Relaxed structures: KPrO2

In KPrO2, every Pr atom was replaced by In, Nd, Gd or Lu. Each began in the structure of KPrO2, and the atoms and the lattice relaxed within its symmetry.

KPrO2 (R-3m), spin-polarized, relaxed in PBEsol (VASP):
{"group": "R-3m", "cell": {"a": 3.578, "c": 18.493}, "sites": [["K", "3a", 0, 0, 0], ["O", "6c", 0, 0, 0.2301], ["Pr", "3b", 0, 0, 0.5]]}

KPrO2 (R-3m), spin-polarized, relaxed in r2SCAN (VASP):
{"group": "R-3m", "cell": {"a": 3.62, "c": 18.623}, "sites": [["K", "3a", 0, 0, 0], ["O", "6c", 0, 0, 0.2305], ["Pr", "3b", 0, 0, 0.5]]}

KPrO2 (R-3m), spin-polarized, relaxed in MS-PBEl (VASP):
{"group": "R-3m", "cell": {"a": 3.63, "c": 19.0}, "sites": [["K", "3a", 0, 0, 0], ["O", "6c", 0, 0, 0.2297], ["Pr", "3b", 0, 0, 0.5]]}

KInO2 (R-3m), relaxed in PBEsol (VASP):
{"group": "R-3m", "cell": {"a": 3.315, "c": 18.211}, "sites": [["In", "3b", 0, 0, 0.5], ["K", "3a", 0, 0, 0], ["O", "6c", 0, 0, 0.2293]]}

KInO2 (R-3m), relaxed in MS-PBEl (VASP):
{"group": "R-3m", "cell": {"a": 3.35, "c": 18.613}, "sites": [["In", "3b", 0, 0, 0.5], ["K", "3a", 0, 0, 0], ["O", "6c", 0, 0, 0.2282]]}

KNdO2 (R-3m), spin-polarized, relaxed in r2SCAN (VASP):
{"group": "R-3m", "cell": {"a": 3.611, "c": 18.579}, "sites": [["K", "3a", 0, 0, 0], ["Nd", "3b", 0, 0, 0.5], ["O", "6c", 0, 0, 0.2301]]}

KNdO2 (R-3m), spin-polarized, relaxed in MS-PBEl (VASP):
{"group": "R-3m", "cell": {"a": 3.628, "c": 18.916}, "sites": [["K", "3a", 0, 0, 0], ["Nd", "3b", 0, 0, 0.5], ["O", "6c", 0, 0, 0.229]]}

KGdO2 (R-3m), spin-polarized, relaxed in PBEsol (VASP):
{"group": "R-3m", "cell": {"a": 3.497, "c": 18.498}, "sites": [["Gd", "3b", 0, 0, 0.5], ["K", "3a", 0, 0, 0], ["O", "6c", 0, 0, 0.2296]]}

KGdO2 (R-3m), spin-polarized, relaxed in r2SCAN (VASP):
{"group": "R-3m", "cell": {"a": 3.518, "c": 18.628}, "sites": [["Gd", "3b", 0, 0, 0.5], ["K", "3a", 0, 0, 0], ["O", "6c", 0, 0, 0.2296]]}

KGdO2 (R-3m), spin-polarized, relaxed in MS-PBEl (VASP):
{"group": "R-3m", "cell": {"a": 3.538, "c": 18.926}, "sites": [["Gd", "3b", 0, 0, 0.5], ["K", "3a", 0, 0, 0], ["O", "6c", 0, 0, 0.2287]]}

KLuO2 (R-3m), relaxed in PBEsol (VASP):
{"group": "R-3m", "cell": {"a": 3.364, "c": 18.441}, "sites": [["K", "3a", 0, 0, 0], ["Lu", "3b", 0, 0, 0.5], ["O", "6c", 0, 0, 0.2284]]}

KLuO2 (R-3m), relaxed in r2SCAN (VASP):
{"group": "R-3m", "cell": {"a": 3.381, "c": 18.567}, "sites": [["K", "3a", 0, 0, 0], ["Lu", "3b", 0, 0, 0.5], ["O", "6c", 0, 0, 0.2282]]}

KLuO2 (R-3m), relaxed in MS-PBEl (VASP):
{"group": "R-3m", "cell": {"a": 3.405, "c": 18.761}, "sites": [["K", "3a", 0, 0, 0], ["Lu", "3b", 0, 0, 0.5], ["O", "6c", 0, 0, 0.2277]]}

KInO2 (R-3m), held on the lattice of KPrO2, relaxed in PBEsol (VASP):
{"group": "R-3m", "cell": {"a": 3.578, "c": 18.493}, "sites": [["In", "3b", 0, 0, 0.5], ["K", "3a", 0, 0, 0], ["O", "6c", 0, 0, 0.2252]]}

KInO2 (R-3m), held on the lattice of KPrO2, relaxed in r2SCAN (VASP):
{"group": "R-3m", "cell": {"a": 3.62, "c": 18.622}, "sites": [["In", "3b", 0, 0, 0.5], ["K", "3a", 0, 0, 0], ["O", "6c", 0, 0, 0.2243]]}

KInO2 (R-3m), held on the lattice of KPrO2, relaxed in MS-PBEl (VASP):
{"group": "R-3m", "cell": {"a": 3.63, "c": 18.997}, "sites": [["In", "3b", 0, 0, 0.5], ["K", "3a", 0, 0, 0], ["O", "6c", 0, 0, 0.224]]}
